Relaxed structures: Cu2CdSnTe4

In Cu2CdSnTe4, every Sn atom was replaced by Si or Ge. Each began in the structure of Cu2CdSnTe4, and the atoms and the lattice relaxed within its symmetry.

Cu2CdGeTe4 (I-42m), held on the lattice of Cu2CdSnTe4, relaxed in r2SCAN (VASP):
{"group": "I-42m", "cell": {"a": 6.255, "c": 12.376}, "sites": [["Cd", "2a", 0, 0, 0], ["Cu", "4d", 0, 0.5, 0.25], ["Ge", "2b", 0, 0, 0.5], ["Te", "8i", 0.2353, 0.2353, 0.3632]]}

Cu2CdGeTe4 (I-42m), held on the lattice of Cu2CdSnTe4, relaxed in PBEsol (VASP):
{"group": "I-42m", "cell": {"a": 6.201, "c": 12.278}, "sites": [["Cd", "2a", 0, 0, 0], ["Cu", "4d", 0, 0.5, 0.25], ["Ge", "2b", 0, 0, 0.5], ["Te", "8i", 0.2373, 0.2373, 0.3616]]}
